Relaxed structures: ScInN2

Films of ScInN2 with (110) faces were cut to different thicknesses. Each has the bulk's composition, and bare surfaces. Indices refer to the conventional cell of the ordered crystal (P4/mmm). On the cubic axes of the simpler crystal in which In and Sc aren't told apart, (110) is of the type {100}. The in-plane lattice was held at the bulk's, and all atoms relaxed.

The (110) surface of ScInN2 (P4/mmm), 4.6 Å film, relaxed in PBEsol (VASP):
8
Lattice="4.6065 0 0 0 4.5536 0 0 0 15.2767" pbc="T T F"
N 2.303 2.277 6.447
In 2.303 0 6.517
N 0 0 6.616
Sc 0 2.277 6.57
Sc 0 0 8.707
N 0 2.277 8.66
N 2.303 0 8.83
In 2.303 2.277 8.76

The (110) surface of ScInN2 (P4/mmm), 6.8 Å film, relaxed in PBEsol (VASP):
12
Lattice="4.6065 0 0 0 4.5536 0 0 0 17.5533" pbc="T T F"
In 2.303 0 6.471
N 2.303 2.277 6.466
N 0 0 6.593
Sc 0 2.277 6.606
Sc 0 0 8.777
N 2.303 0 8.777
N 0 2.277 8.777
In 2.303 2.277 8.777
Sc 0 2.277 10.948
N 0 0 10.96
In 2.303 0 11.082
N 2.303 2.277 11.088

The (110) surface of ScInN2 (P4/mmm), 9.1 Å film, relaxed in PBEsol (VASP):
16
Lattice="4.6065 0 0 0 4.5536 0 0 0 19.83" pbc="T T F"
N 2.303 2.277 6.443
In 2.303 0 6.467
N 0 0 6.619
Sc 0 2.277 6.607
Sc 0 0 8.782
N 2.303 0 8.786
N 0 2.277 8.75
In 2.303 2.277 8.752
Sc 0 2.277 11.048
N 2.303 2.277 11.044
N 0 0 11.08
In 2.303 0 11.078
Sc 0 0 13.223
N 0 2.277 13.211
N 2.303 0 13.387
In 2.303 2.277 13.363
